Relaxed structures: GaAl2N3

The Al and Ga atoms of GaAl2N3 were arranged in different patterns on the sites that they share. All patterns used one cell of 12 atoms with 6 of these sites, and the atoms and the lattice relaxed.

GaAl2N3 (P3m1), P3m1 order with 17% unlike pairs, relaxed in LDA (VASP):
{"group": "P3m1", "cell": {"a": 3.115, "c": 15.067}, "sites": [["Al", "1b", "1/3", "2/3", 0.6704], ["Al", "1b", "1/3", "2/3", 0.9986], ["Al", "1c", "2/3", "1/3", 0.1625], ["Al", "1c", "2/3", "1/3", 0.8346], ["Ga", "1b", "1/3", "2/3", 0.3312], ["Ga", "1c", "2/3", "1/3", 0.5029], ["N", "1b", "1/3", "2/3", 0.1239], ["N", "1b", "1/3", "2/3", 0.4601], ["N", "1b", "1/3", "2/3", 0.7958], ["N", "1c", "2/3", "1/3", 0.2879], ["N", "1c", "2/3", "1/3", 0.6322], ["N", "1c", "2/3", "1/3", 0.9598]]}

GaAl2N3 (P3m1), P3m1 order with 33% unlike pairs, relaxed in LDA (VASP):
{"group": "P3m1", "cell": {"a": 3.114, "c": 15.077}, "sites": [["Al", "1b", "1/3", "2/3", 0.6612], ["Al", "1c", "2/3", "1/3", 0.161], ["Al", "1c", "2/3", "1/3", 0.4971], ["Al", "1c", "2/3", "1/3", 0.825], ["Ga", "1b", "1/3", "2/3", 0.3298], ["Ga", "1b", "1/3", "2/3", 0.9938], ["N", "1b", "1/3", "2/3", 0.1229], ["N", "1b", "1/3", "2/3", 0.4589], ["N", "1b", "1/3", "2/3", 0.7864], ["N", "1c", "2/3", "1/3", 0.2863], ["N", "1c", "2/3", "1/3", 0.6224], ["N", "1c", "2/3", "1/3", 0.9503]]}

GaAl2N3 (P63mc), relaxed in LDA (VASP):
{"group": "P6_3mc", "cell": {"a": 3.114, "c": 15.079}, "sites": [["Al", "2b", "1/3", "2/3", 0.3264], ["Al", "2b", "1/3", "2/3", 0.6625], ["Ga", "2b", "1/3", "2/3", 0.9951], ["N", "2b", "1/3", "2/3", 0.1242], ["N", "2b", "1/3", "2/3", 0.4516], ["N", "2b", "1/3", "2/3", 0.7877]]}
